Relaxed structures: KRb5Au2Br4

In KRb5Au2Br4, every Au atom was replaced by Cu or Ag. Each began in the structure of KRb5Au2Br4, and the atoms and the lattice relaxed within its symmetry.

KRb5Au2Br4 (C2/m), relaxed in r2SCAN+SOC:
{"group": "C2/m", "cell": {"a": 8.435, "b": 14.653, "c": 8.434, "beta": 109.73}, "sites": [["Au", "4i", 0.2441, 0, 0.7521], ["Br", "8j", 0.2444, 0.1626, 0.2453], ["K", "2a", 0, 0, 0], ["Rb", "2d", 0, 0.5, 0.5], ["Rb", "4g", 0, 0.332, 0], ["Rb", "4h", 0, 0.1706, 0.5]]}

KRb5Cu2Br4 (C2/m), relaxed in PBEsol:
{"group": "C2/m", "cell": {"a": 8.346, "b": 14.555, "c": 8.346, "beta": 109.9}, "sites": [["Br", "8j", 0.2447, 0.1627, 0.2456], ["Cu", "4i", 0.2445, 0, 0.7512], ["K", "2a", 0, 0, 0], ["Rb", "2d", 0, 0.5, 0.5], ["Rb", "4g", 0, 0.3309, 0], ["Rb", "4h", 0, 0.1716, 0.5]]}

KRb5Cu2Br4 (C2/m), relaxed in r2SCAN:
{"group": "C2/m", "cell": {"a": 8.46, "b": 14.736, "c": 8.46, "beta": 109.85}, "sites": [["Br", "8j", 0.2446, 0.1625, 0.2454], ["Cu", "4i", 0.2442, 0, 0.7517], ["K", "2a", 0, 0, 0], ["Rb", "2d", 0, 0.5, 0.5], ["Rb", "4g", 0, 0.3305, 0], ["Rb", "4h", 0, 0.172, 0.5]]}

KRb5Cu2Br4 (C2/m), relaxed in r2SCAN+SOC:
{"group": "C2/m", "cell": {"a": 8.461, "b": 14.733, "c": 8.46, "beta": 109.85}, "sites": [["Br", "8j", 0.2446, 0.1625, 0.2454], ["Cu", "4i", 0.2442, 0, 0.7517], ["K", "2a", 0, 0, 0], ["Rb", "2d", 0, 0.5, 0.5], ["Rb", "4g", 0, 0.3305, 0], ["Rb", "4h", 0, 0.172, 0.5]]}

KRb5Ag2Br4 (C2/m), relaxed in PBEsol:
{"group": "C2/m", "cell": {"a": 8.417, "b": 14.734, "c": 8.416, "beta": 109.9}, "sites": [["Ag", "4i", 0.2438, 0, 0.7514], ["Br", "8j", 0.2452, 0.1619, 0.2461], ["K", "2a", 0, 0, 0], ["Rb", "2d", 0, 0.5, 0.5], ["Rb", "4g", 0, 0.3261, 0], ["Rb", "4h", 0, 0.1764, 0.5]]}

KRb5Ag2Br4 (C2/m), relaxed in r2SCAN:
{"group": "C2/m", "cell": {"a": 8.523, "b": 14.895, "c": 8.523, "beta": 109.84}, "sites": [["Ag", "4i", 0.2434, 0, 0.7516], ["Br", "8j", 0.2449, 0.1618, 0.2458], ["K", "2a", 0, 0, 0], ["Rb", "2d", 0, 0.5, 0.5], ["Rb", "4g", 0, 0.3263, 0], ["Rb", "4h", 0, 0.1764, 0.5]]}

KRb5Ag2Br4 (C2/m), relaxed in r2SCAN+SOC:
{"group": "C2/m", "cell": {"a": 8.524, "b": 14.893, "c": 8.523, "beta": 109.84}, "sites": [["Ag", "4i", 0.2434, 0, 0.7516], ["Br", "8j", 0.2449, 0.1617, 0.2458], ["K", "2a", 0, 0, 0], ["Rb", "2d", 0, 0.5, 0.5], ["Rb", "4g", 0, 0.3263, 0], ["Rb", "4h", 0, 0.1764, 0.5]]}

KRb5Cu2Br4 (C2/m), held on the lattice of KRb5Au2Br4, relaxed in HSE06:
{"group": "C2/m", "cell": {"a": 8.548, "b": 14.846, "c": 8.546, "beta": 109.67}, "sites": [["Br", "8j", 0.2453, 0.1625, 0.2463], ["Cu", "4i", 0.2446, 0, 0.7527], ["K", "2a", 0, 0, 0], ["Rb", "2d", 0, 0.5, 0.5], ["Rb", "4g", 0, 0.3277, 0], ["Rb", "4h", 0, 0.174, 0.5]]}

KRb5Cu2Br4 (C2/m), held on the lattice of KRb5Au2Br4, relaxed in PBEsol:
{"group": "C2/m", "cell": {"a": 8.339, "b": 14.489, "c": 8.339, "beta": 109.74}, "sites": [["Br", "8j", 0.2447, 0.1627, 0.2456], ["Cu", "4i", 0.2445, 0, 0.7512], ["K", "2a", 0, 0, 0], ["Rb", "2d", 0, 0.5, 0.5], ["Rb", "4g", 0, 0.331, 0], ["Rb", "4h", 0, 0.1715, 0.5]]}

KRb5Cu2Br4 (C2/m), held on the lattice of KRb5Au2Br4, relaxed in r2SCAN:
{"group": "C2/m", "cell": {"a": 8.436, "b": 14.651, "c": 8.436, "beta": 109.71}, "sites": [["Br", "8j", 0.2445, 0.1625, 0.2453], ["Cu", "4i", 0.2441, 0, 0.7514], ["K", "2a", 0, 0, 0], ["Rb", "2d", 0, 0.5, 0.5], ["Rb", "4g", 0, 0.3308, 0], ["Rb", "4h", 0, 0.1719, 0.5]]}

KRb5Cu2Br4 (C2/m), held on the lattice of KRb5Au2Br4, relaxed in r2SCAN+SOC:
{"group": "C2/m", "cell": {"a": 8.435, "b": 14.653, "c": 8.434, "beta": 109.73}, "sites": [["Br", "8j", 0.2444, 0.1625, 0.2453], ["Cu", "4i", 0.244, 0, 0.7516], ["K", "2a", 0, 0, 0], ["Rb", "2d", 0, 0.5, 0.5], ["Rb", "4g", 0, 0.3308, 0], ["Rb", "4h", 0, 0.1719, 0.5]]}
